ZnLaNi2As2 (P-3m1)

This crystal was built from MgLaNi2As2 (P-3m1) by replacing Mg by Zn.

Method
We optimised the atoms and lattice with plane-wave r2SCAN in our DFT code, keeping the symmetry. For comparison we relaxed it with the hybrid HSE06 (our DFT code).

Computing times, on virtual CPUs of a shared AMD EPYC server
Method | k-points | One run
r2SCAN (our DFT code) | 10×10×5 | 37 s on 1 CPU
r2SCAN+rVV10 (VASP) | 10×10×5 | not given
MS0 (VASP) | 10×10×5 | not given
HISS (our DFT code) | 8×8×4 | 41 s on 4 CPUs
HSE06 (our DFT code) | 8×8×4 | 39 s on 4 CPUs
PBEsol+DMFT (w2dynamics) | 12×12×6 | not given
One run is the wall time to compute the 6-atom cell from scratch, at fixed geometry with those k-points, plus any analysis of its bands, orbitals and charges, which differs between methods. DMFT's k-points and times are for primitive cells, which can have fewer atoms, and one run covers its bands and all the iterations of its loop.

The properties listed below are for a state with no moment on Ni. The plasma energy is the unscreened one, from the bands' slopes on the Fermi surface, which was sampled on a fine grid of its own, and not on the k-mesh. It is not the plasmon's energy, which is shifted by transitions between bands. Among metals that have been measured, Drude fits to optical data mostly come within 10% of such values for simple and noble metals. They are up to about 40% lower for transition metals and their compounds, and lower still for strongly correlated ones. The mean over directions is a root mean square. The resistivity is only the part that phonons cause in a perfect, ordered crystal, by the Boltzmann equation with harmonic phonons and no thermal expansion. In tests, half of 74 compounds measured 1.1 to 2 times r2SCAN's value, or 1.2 to 2.1 times PBEsol's, in part from their defects. A quarter measured more, carbides often several times as much, and a few about a third less than was computed. The mean over directions is the inverse of the mean conductivity, and is near a polycrystal's value. HSE06 tends to make a metal's bands too wide and its moments too large, so a GGA is often nearer to measurement.

Properties
Formation energy (eV/atom): r2SCAN gives −0.734, HSE06 gives −0.794
Volume per atom (Å³): r2SCAN gives 16.81, HSE06 gives 16.72
Resistivity from phonons at 300 K (mean over directions), in μΩ cm: r2SCAN gives 72.7
Drude plasma energy (mean over directions), in eV: r2SCAN gives 3.34

It has no band gap in r2SCAN. It has none in HISS or HSE06 either. BLYP in the program VASP disagrees on the volume per atom, giving 18.31 Å³. Dynamical mean-field theory (PBEsol+DMFT in w2dynamics; U = 8.5 eV and J = 0.93 eV on Ni d; a static U of 2 eV on As p; no 4f states) describes the paramagnet at 600 K. Such results depend on U and J, and some true Mott insulators stay metals. The paramagnet is a Fermi liquid. It has a mass enhancement of 1.2 and no large unscreened d moment.

Stability
At 0 K, r2SCAN finds no imaginary vibration in a supercell of 192 atoms, though the machine-learned potential SevenNet-0 finds it unstable, with imaginary vibration in a supercell of 24 atoms (down to 31i cm⁻¹).

Structure
data_ZnLaNi2As2
_symmetry_space_group_name_H-M 'P-3m1'
_symmetry_Int_Tables_number 164
_cell_length_a 4.077
_cell_length_b 4.077
_cell_length_c 7.006
_cell_angle_alpha 90
_cell_angle_beta 90
_cell_angle_gamma 120
loop_
_atom_site_label
_atom_site_fract_x
_atom_site_fract_y
_atom_site_fract_z
Zn1 0 0 0.5
Ni1 0.3333 0.6667 0.3703
As1 0.6667 0.3333 0.2745
La1 0 0 0